Relaxed structures: In2Bi

In In2Bi, every In atom was replaced by Mg, Zn, Cd or Pb. Each began in the structure of In2Bi, and the atoms and the lattice relaxed within its symmetry.

In2Bi (P6/mmm), unstable to distortion according to a learned potential, relaxed in PBE (GPAW):
{"group": "P6/mmm", "cell": {"a": 5.593, "c": 3.273}, "sites": [["Bi", "1a", 0, 0, 0], ["In", "2d", "1/3", "2/3", 0.5]]}

Zn2Bi (P6/mmm), unstable to distortion according to a learned potential, relaxed in PBE (GPAW):
{"group": "P6/mmm", "cell": {"a": 4.391, "c": 3.939}, "sites": [["Bi", "1a", 0, 0, 0], ["Zn", "2d", "1/3", "2/3", 0.5]]}

Cd2Bi (P6/mmm), held on the lattice of In2Bi, relaxed in PBE (GPAW):
{"group": "P6/mmm", "cell": {"a": 5.593, "c": 3.272}, "sites": [["Bi", "1a", 0, 0, 0], ["Cd", "2d", "1/3", "2/3", 0.5]]}
